Crystal record: CaZn5S4Te2 (P3m1)

CaZn5S4Te2 was built from MgZn5S4Te2 (P3m1; itself made from ZnS by substitution) by replacing Mg by Ca.

How was it computed?
We optimised the atoms and lattice with plane-wave r2SCAN in our DFT code, keeping the symmetry. We then ran the hybrid HSE06 (our DFT code) on the result. For comparison we relaxed it with PBEsol (our DFT code).

Computing times, on virtual CPUs of a shared AMD EPYC server
Method | k-points | One run
r2SCAN (our DFT code) | 7×7×1 | 44 s on 1 CPU
PBEsol (our DFT code) | 7×7×1 | 29 s on 1 CPU
r2SCAN+SOC (our DFT code) | 7×7×1 | 53 s on 2 CPUs
HSE06 (our DFT code) | 4×4×1 | 75 s on 1 CPU
HSE12s (our DFT code) | 4×4×1 | 74 s on 1 CPU
One run is the wall time to compute the 12-atom cell from scratch, at fixed geometry with those k-points, plus any analysis of its bands, orbitals and charges, which differs between methods.

A machine-learned potential finds that this structure, once disturbed, distorts and gains at least 35 meV per atom. Spin-orbit coupling is left out of the properties listed below, though the crystal holds Te. The formation energy's elemental references include the S8 molecule.

Where are the atoms?
The crystal is trigonal (P3m1). Its primitive cell in extended XYZ format, in Å:
12
Lattice="4.0103 0 0 -2.0051 3.473 0 0 0 20.6422" pbc="T T T"
Ca 0 0 6.971
S 2.005 1.158 19.555
S 0 0 16.536
S 0 2.315 13.52
S 0 2.315 1.947
Zn 2.005 1.158 17.22
Zn 0 0 14.201
Zn 2.005 1.158 2.622
Zn 0 2.315 11.203
Zn 0 2.315 20.251
Te 0 0 10.065
Te 2.005 1.158 5.245

What does the calculation predict?
Property | r2SCAN | HSE06 | PBEsol
Band gap (eV) | 0.66 | 1.07 | 0.14
Formation energy (eV/atom) | −0.886 | n/a | −0.717
Volume per atom (Å³) | 23.96 | n/a | 23.36
Harmonic-mean electron mass (m_e) | 0.201 | n/a | n/a
Harmonic-mean hole mass (m_e) | 0.61 | n/a | n/a

In r2SCAN the gap is direct; the valence edge is mainly Te p; the conduction edge is mainly Zn s and S s. SCAN+rVV10 in the program VASP has no result, as its relaxation didn't settle in 14 steps.

What is known of its stability?
At 0 K, PBEsol finds a vibration that is very soft or unstable.